Relaxed structures: GeO2

Shear strain was applied to GeO2 between [001] and [100]. The strain is the decrease of the right angle between them, in hundredths of a radian. Only the atoms relaxed in the strained cells.

GeO2 (P42/mnm), +1.5% shear strain between [001] and [100], relaxed in r2SCAN (VASP):
{"group": "P2_1/c", "cell": {"a": 2.878, "b": 4.414, "c": 5.233, "beta": 122.5}, "sites": [["Ge", "2a", 0, 0, 0], ["O", "4e", 0.307, 0.6944, 0.306]]}

GeO2 (P42/mnm), +1.5% shear strain between [001] and [100], relaxed in PBEsol (Quantum ESPRESSO):
{"group": "P2_1/c", "cell": {"a": 2.886, "b": 4.431, "c": 5.251, "beta": 122.47}, "sites": [["Ge", "2a", 0, 0, 0], ["O", "4e", 0.3073, 0.6937, 0.3063]]}

GeO2 (P42/mnm), +1.5% shear strain between [001] and [100], relaxed in LDA (GPAW):
{"group": "P2_1/c", "cell": {"a": 2.875, "b": 4.39, "c": 5.211, "beta": 122.62}, "sites": [["Ge", "2a", 0, 0, 0], ["O", "4e", 0.307, 0.6942, 0.3055]]}

GeO2 (P42/mnm), +1.5% shear strain between [001] and [100], relaxed in HSE06 (VASP):
{"group": "P2_1/c", "cell": {"a": 2.864, "b": 4.407, "c": 5.22, "beta": 122.41}, "sites": [["Ge", "2a", 0, 0, 0], ["O", "4e", 0.3076, 0.6941, 0.3067]]}

GeO2 (P42/mnm), +3% shear strain between [001] and [100], relaxed in r2SCAN (VASP):
{"group": "P2_1/c", "cell": {"a": 2.879, "b": 4.414, "c": 5.197, "beta": 121.9}, "sites": [["Ge", "2a", 0, 0, 0], ["O", "4e", 0.3077, 0.6941, 0.3056]]}

GeO2 (P42/mnm), +3% shear strain between [001] and [100], relaxed in PBEsol (Quantum ESPRESSO):
{"group": "P2_1/c", "cell": {"a": 2.886, "b": 4.431, "c": 5.215, "beta": 121.87}, "sites": [["Ge", "2a", 0, 0, 0], ["O", "4e", 0.3083, 0.6935, 0.306]]}

GeO2 (P42/mnm), +3% shear strain between [001] and [100], relaxed in LDA (GPAW):
{"group": "P2_1/c", "cell": {"a": 2.875, "b": 4.39, "c": 5.175, "beta": 122.01}, "sites": [["Ge", "2a", 0, 0, 0], ["O", "4e", 0.3078, 0.6937, 0.305]]}

GeO2 (P42/mnm), +3% shear strain between [001] and [100], relaxed in HSE06 (VASP):
{"group": "P2_1/c", "cell": {"a": 2.864, "b": 4.407, "c": 5.184, "beta": 121.81}, "sites": [["Ge", "2a", 0, 0, 0], ["O", "4e", 0.308, 0.6936, 0.3061]]}

GeO2 (P42/mnm), +4.5% shear strain between [001] and [100], relaxed in r2SCAN (VASP):
{"group": "P2_1/c", "cell": {"a": 2.879, "b": 4.414, "c": 5.161, "beta": 121.29}, "sites": [["Ge", "2a", 0, 0, 0], ["O", "4e", 0.3078, 0.6932, 0.3046]]}

GeO2 (P42/mnm), +4.5% shear strain between [001] and [100], relaxed in PBEsol (Quantum ESPRESSO):
{"group": "P2_1/c", "cell": {"a": 2.886, "b": 4.431, "c": 5.179, "beta": 121.26}, "sites": [["Ge", "2a", 0, 0, 0], ["O", "4e", 0.3082, 0.6925, 0.3049]]}

GeO2 (P42/mnm), +4.5% shear strain between [001] and [100], relaxed in LDA (GPAW):
{"group": "P2_1/c", "cell": {"a": 2.876, "b": 4.39, "c": 5.139, "beta": 121.41}, "sites": [["Ge", "2a", 0, 0, 0], ["O", "4e", 0.3085, 0.693, 0.3042]]}

GeO2 (P42/mnm), +4.5% shear strain between [001] and [100], relaxed in HSE06 (VASP):
{"group": "P2_1/c", "cell": {"a": 2.865, "b": 4.407, "c": 5.148, "beta": 121.2}, "sites": [["Ge", "2a", 0, 0, 0], ["O", "4e", 0.308, 0.6928, 0.3051]]}
